Relaxed structures: LaYAl2

The crystal structure of LaYAl2 was changed from P4/mmm to Fm-3m or Amm2. The composition was held, and the atoms and the lattice relaxed within each structure's symmetry.

LaYAl2 (P4/mmm), relaxed in PBEsol (GPAW):
{"group": "P4/mmm", "cell": {"a": 3.653, "c": 7.349}, "sites": [["Al", "2h", 0.5, 0.5, 0.2725], ["La", "1a", 0, 0, 0], ["Y", "1b", 0, 0, 0.5]]}

LaYAl2 (P4/mmm), relaxed in MS0 (VASP):
{"group": "P4/mmm", "cell": {"a": 3.679, "c": 7.391}, "sites": [["Al", "2h", 0.5, 0.5, 0.2721], ["La", "1a", 0, 0, 0], ["Y", "1b", 0, 0, 0.5]]}

LaYAl2 (Fm-3m), relaxed in MS0 (VASP):
{"group": "Fm-3m", "cell": {"a": 7.368}, "sites": [["Al", "8c", 0.25, 0.25, 0.25], ["La", "4a", 0, 0, 0], ["Y", "4b", 0, 0, 0.5]]}

LaYAl2 (Amm2), relaxed in PBEsol (GPAW):
{"group": "Amm2", "cell": {"a": 4.516, "b": 3.708, "c": 12.12}, "sites": [["Al", "2a", 0, 0, 0.7215], ["Al", "2b", 0.5, 0, 0.5949], ["La", "2a", 0, 0, 0.9954], ["Y", "2b", 0.5, 0, 0.3043]]}
